Computed properties of NaInF4 (R-3m)

NaInF4 was built from NaScF4 (R-3m; itself made from CaF2 by substitution) by replacing Sc by In.

How was it computed?
Structure relaxed by PBEsol in the program Quantum ESPRESSO. Also run on that structure: the hybrid B3LYP (VASP). Relaxed separately: the machine-learned potential SevenNet-0 and SCAN (VASP).

Computing times, on virtual CPUs of a shared server
Method | k-points | One run
PBEsol (Quantum ESPRESSO) | 8×8×8 | 2 min on 1 CPU
SCAN (VASP) | 8×8×8 | not given
B3LYP (VASP) | 5×5×5 | not given
SevenNet-0 | n/a | under 1 s on 1 CPU
One run is the wall time to compute the 6-atom cell from scratch, at fixed geometry with those k-points, plus any analysis of its bands, orbitals and charges, which differs between methods.

Where are the atoms?
The crystal is trigonal (R-3m). Its primitive cell in extended XYZ format, in Å:
6
Lattice="-3.8183 0 0 1.9092 -3.3068 0 1.9092 1.1023 6.0771" pbc="T T T"
F 0 0 2.519
F -1.909 -1.102 1.009
F 1.909 -1.102 5.068
F 0 -2.205 3.558
Na 0 0 0
In 1.909 -1.102 3.039

Na has 8 F at 2.42 to 2.52 Å; In has 8 F at 2.03 to 2.26 Å.

What does the calculation predict?
Property | PBEsol | B3LYP | SevenNet-0 | SCAN
Band gap (eV) | 4.21 | 6.63 | n/a | 4.95
Formation energy (eV/atom) | −2.614 | n/a | −2.571 | −2.873
Volume per atom (Å³) | 12.79 | n/a | 13.39 | 12.50
Bulk modulus (GPa) | 63 | n/a | 58 | n/a
Harmonic-mean electron mass (m_e) | 0.541 | n/a | n/a | n/a
Shear modulus (GPa) | 26 | n/a | 22 | n/a

In PBEsol the gap is indirect; the valence edge is mainly F p.

What is known of its stability?
At 0 K, PBEsol finds no imaginary vibration at the zone centre, though SevenNet-0 finds it unstable, with imaginary vibration in a supercell of 48 atoms (down to 37i cm⁻¹).